Monoclinic YAg5 from first principles

This crystal was modelled from ScAg5 (C2/m) by replacing Sc by Y.

How was it computed?
We optimised the atoms and lattice with plane-wave r2SCAN in our DFT code, keeping the symmetry. For comparison we relaxed it with the hybrid HISS+SOC (our DFT code), PBEsol (our DFT code) and the machine-learned potential SevenNet-0.

Computing times, on virtual CPUs of a shared AMD EPYC server
Method | k-points | One run
r2SCAN (our DFT code) | 10×10×7 | 2 min on 1 CPU
PBEsol (our DFT code) | 10×10×7 | 86 s on 1 CPU
TM (VASP) | 10×10×7 | not given
r2SCAN+SOC (our DFT code) | 10×10×7 | 91 s on 4 CPUs
HISS+SOC (our DFT code) | 8×8×6 | 3.9 min on 16 CPUs
SevenNet-0 | n/a | under 1 s on 1 CPU
One run is the wall time to compute the 6-atom cell from scratch, at fixed geometry with those k-points, plus any analysis of its bands, orbitals and charges, which differs between methods.

HISS+SOC tends to make a metal's bands too wide and its moments too large, so a GGA is often nearer to measurement. HISS is a doubly range-separated hybrid on PBE, with exact exchange only at middle range. The density of states is a broadened average over interpolated bands, and can be 20% or more from the value at the Fermi level itself.

Where are the atoms?
The crystal is monoclinic (C2/m). Its primitive cell in fractional coordinates:
a, b, c = 5.154, 5.154, 6.248 Å; α, β, γ = 105.77°, 105.77°, 46.98°
Y 0 0 0
Ag 0 0 0.5
Ag 0.3344 0.3344 0.1851
Ag 0.6656 0.6656 0.8149
Ag 0.3295 0.3295 0.6529
Ag 0.6705 0.6705 0.3471

What is known of its stability?
At 0 K, PBEsol finds no imaginary vibration at the zone centre.

What does the calculation predict?
Property | Method and value
Formation energy (eV/atom) | r2SCAN gives −0.107, PBEsol gives −0.130, SevenNet-0 gives −0.144
Volume per atom (Å³) | r2SCAN gives 19.32, HISS+SOC gives 19.62, PBEsol gives 18.46, SevenNet-0 gives 20.02
Bulk modulus (GPa) | r2SCAN gives 80, PBEsol gives 97, SevenNet-0 gives 73
Density of states at E_F (states/eV per atom) | r2SCAN gives 0.43, HISS+SOC gives 0.35, PBEsol gives 0.42
Shear modulus (GPa) | r2SCAN gives 18, PBEsol gives 23, SevenNet-0 gives 18
Debye temperature from elasticity (K) | r2SCAN gives 180, PBEsol gives 201, SevenNet-0 gives 176
Highest phonon at Γ (cm⁻¹) | PBEsol gives 180, SevenNet-0 gives 158

It has no band gap in r2SCAN. It has none in HISS+SOC either.